Computed properties of NbVS4 (C2/m)

NbVS4 was modelled from NbS2 (P63/mmc) by replacing 50% of the Nb by V in an ordered pattern.

Our DFT code relaxed the cell in r2SCAN+D3(BJ), with our DFT code's soft PAW datasets, plane waves to 500 eV, Gaussian smearing of 0.1 eV. That geometry also served for EV93 (VASP). A copy was also relaxed with rVV10 (our DFT code).

Computing times, on virtual CPUs of a shared AMD EPYC server
Method | k-points | One run
r2SCAN+D3(BJ) (our DFT code) | 9×9×9 | 1.7 min on 8 CPUs
r2SCAN+D3(BJ) (VASP) | 9×9×9 | not given
rVV10 (our DFT code) | 9×9×9 | 1.7 min on 8 CPUs
EV93 (VASP) | 9×9×9 | not given
HSE06+D3(BJ) (our DFT code) | 9×9×9 | 3.8 min on 16 CPUs
PBEsol+DMFT (w2dynamics) | 10×6×10 | not given
One run is the wall time to compute the 12-atom cell from scratch, at fixed geometry with those k-points, plus any analysis of its bands, orbitals and charges, which differs between methods. DMFT's k-points and times are for primitive cells, which can have fewer atoms, and one run covers its bands and all the iterations of its loop.

r2SCAN+D3(BJ) tends to overstate a metal's moments. The formation energy's elemental references include the S8 molecule. EV93 is Engel and Vosko's GGA, whose exchange was fitted to atoms' potentials and not to energies. The density of states is a broadened average over interpolated bands, and can be 20% or more from the value at the Fermi level itself. The spins were started parallel, and another order may lie lower.

The crystal is monoclinic (C2/m). Its primitive cell in fractional coordinates:
a, b, c = 3.271, 5.647, 12.428 Å; α, β, γ = 103.17°, 97.56°, 90°
S 0.9391 0.2639 0.8781
S 0.4375 0.7785 0.875
S 0.0625 0.7215 0.125
S 0.5609 0.2361 0.1219
S 0.1873 0.8461 0.3746
S 0.6895 0.3657 0.3791
S 0.8105 0.1343 0.6209
S 0.3127 0.6539 0.6254
V 0.875 0.8748 0.7501
V 0.625 0.6252 0.2499
Nb 0.3748 0.3745 0.7497
Nb 0.1252 0.1255 0.2503

Property | Method and value
Formation energy (eV/atom) | r2SCAN+D3(BJ) gives −1.198, rVV10 gives −1.072
Spin moment per atom (μB) | r2SCAN+D3(BJ) gives 0.31, rVV10 gives 0.27, EV93 gives 0.30
Volume per atom (Å³) | r2SCAN+D3(BJ) gives 18.46, rVV10 gives 18.88
Density of states within 0.4 eV of E_F (states/eV per atom) | r2SCAN+D3(BJ) gives 0.30, rVV10 gives 0.48, EV93 gives 0.35

It has no band gap in r2SCAN+D3(BJ), and the states at the Fermi level are mainly Nb d and V d. Dynamical mean-field theory (PBEsol+DMFT in w2dynamics; U = 3 eV and J = 0.48 eV on Nb d; U = 4.9 eV and J = 0.64 eV on V d; a static U of 3 eV on S p) describes the paramagnet at 600 K. Such results depend on U and J, and some true Mott insulators stay metals. The paramagnet is a metal whose quasiparticles are damped, so its mass enhancement is rough. It has a mass enhancement of 1.5 and unscreened d moments of up to 0.7 μB.